Computed properties of Sn3Ge2 (Cm)

The starting structure is that of Sn (I4_1/amd), with 2/5 of the Sn replaced by Ge in one ordered arrangement.

PBEsol: plane-wave DFT (our DFT code), gave the structure
PET-MAD-S 1.6: machine-learned potential, relaxed for itself
r2SCAN: meta-GGA DFT (our DFT code), relaxed for itself
MVS: meta-GGA DFT (VASP), at the PBEsol geometry

Computing times, on virtual CPUs of a shared Intel Xeon server
Method | k-points | One run
PBEsol (our DFT code) | 6×6×4 | 2.3 min on 4 CPUs
r2SCAN (our DFT code) | 6×6×4 | 2.3 min on 4 CPUs
MVS (VASP) | 6×6×4 | not given
HSE03 (our DFT code) | 6×6×4 | 11 min on 12 CPUs
HSE06 (our DFT code) | 6×6×4 | 10 min on 16 CPUs
PET-MAD-S 1.6 | n/a | under 1 s on 1 CPU
One run is the wall time to compute the 10-atom cell from scratch, at fixed geometry with those k-points, plus any analysis of its bands, orbitals and charges, which differs between methods.

MVS is the meta-GGA “made very simple”, a forerunner of SCAN. The density of states is a broadened average over interpolated bands, and can be 20% or more from the value at the Fermi level itself. The k-mesh alone can make changes of about 3% in the density of states, so its trend here is hardly resolved.

The crystal is monoclinic (Cm). Its primitive cell in extended XYZ format, in Å:
10
Lattice="-5.4057 -2.6754 -0.0216 -5.4057 2.6754 -0.0216 2.2569 0 -8.1133" pbc="T T T"
Ge -6.561 0 -5.857
Ge -0.888 0 -2.718
Ge -5.699 0 -3.329
Ge -7.911 0 -1.832
Sn -10.473 0 -0.147
Sn -9.266 0 -4.334
Sn -0.279 0 -6.678
Sn -2.72 0 -4.884
Sn -3.551 0 -1.403
Sn -4.098 0 -7.605

At 0 K, local-orbital LDA in the program CP2K finds no imaginary vibration at the zone centre. In PBEsol it is unstable against its elements.

Property | Method and value
Formation energy (eV/atom) | PBEsol gives 0.071, PET-MAD-S 1.6 gives 0.250, r2SCAN gives 0.244
Bulk modulus (GPa) | PET-MAD-S 1.6 gives 56
Density of states within 0.4 eV of E_F (states/eV per atom) | PBEsol gives 0.45, r2SCAN gives 0.41, MVS gives 0.37
Shear modulus (GPa) | PET-MAD-S 1.6 gives 20